Relaxed structures: InBi

The crystal structure of InBi was changed from F-43m to NiAs type, CsCl type or CuPt type. The composition was held, and the atoms and the lattice relaxed within each structure's symmetry.

InBi (P63/mmc), relaxed in PBE:
{"group": "P6_3/mmc", "cell": {"a": 4.333, "c": 7.841}, "sites": [["Bi", "2c", "1/3", "2/3", 0.25], ["In", "2a", 0, 0, 0]]}

InBi (Pm-3m), unstable to distortion according to a learned potential, relaxed in PBE:
{"group": "Pm-3m", "cell": {"a": 3.903}, "sites": [["Bi", "1b", 0.5, 0.5, 0.5], ["In", "1a", 0, 0, 0]]}

InBi (R-3m), unstable to distortion according to a learned potential, relaxed in PBE:
{"group": "R-3m", "cell": {"a": 3.51, "c": 17.006}, "sites": [["Bi", "3b", 0, 0, 0.5], ["In", "3a", 0, 0, 0]]}
